Computed properties of In2Ga2Al3As7 (I-4m2)

In2Ga2Al3As7 was built from In2Ga2Al3P7 (I-4m2; itself made from AlP by substitution) by replacing P by As.

How was it computed?
The geometry is from PBEsol (VASP, 450 eV cutoff) under symmetry constraints. Values from the machine-learned potential PET-OMAD-S and r2SCAN (VASP) follow a separate relaxation.

Computing times, on virtual CPUs of a shared server
Method | k-points | One run
PBEsol (VASP) | 6×6×6 | 3.5 min on 2 CPUs
r2SCAN (VASP) | 6×6×6 | 13 min on 16 CPUs
PET-OMAD-S | n/a | under 1 s on 1 CPU
One run is the wall time to compute the 14-atom cell from scratch, at fixed geometry with those k-points, plus any analysis of its bands, orbitals and charges, which differs between methods.

What does the calculation predict?
Property | PBEsol | PET-OMAD-S | r2SCAN
Band gap (eV) | 0.69 | n/a | 1.24
Formation energy (eV/atom) | −0.318 | −0.318 | −0.499
Volume per atom (Å³) | 24.26 | 24.28 | 24.32
Bulk modulus (GPa) | n/a | 62 | n/a
Harmonic-mean electron mass (m_e) | 0.052 | n/a | 0.084
Harmonic-mean hole mass (m_e) | 0.12 | n/a | 0.17

In PBEsol the gap is direct; the valence edge is mainly As p. The tight-binding model GFN1-xTB has no result, as it failed a test of convergence.

What is known of its stability?
At 0 K, PET-OMAD-S finds no imaginary vibration in a supercell of 56 atoms.

Where are the atoms?
The crystal is tetragonal (I-4m2). Its primitive cell in POSCAR format:
In2Ga2Al3As7
1.0
0 -2.8956 2.8956
0 2.8956 2.8956
-20.2531 -2.8956 0
Al As Ga In
3 7 2 2
Direct
0.6472 0.3528 0.7055
0.5 0.5 0
0.3528 0.6472 0.2945
0.25 0.25 0.5
0.6815 0.8185 0.637
0.1135 0.3865 0.7731
0.5338 0.9662 0.9323
0.9662 0.5338 0.0677
0.3865 0.1135 0.2269
0.8185 0.6815 0.363
0.7842 0.2158 0.4317
0.2158 0.7842 0.5683
0.0737 0.9263 0.8527
0.9263 0.0737 0.1473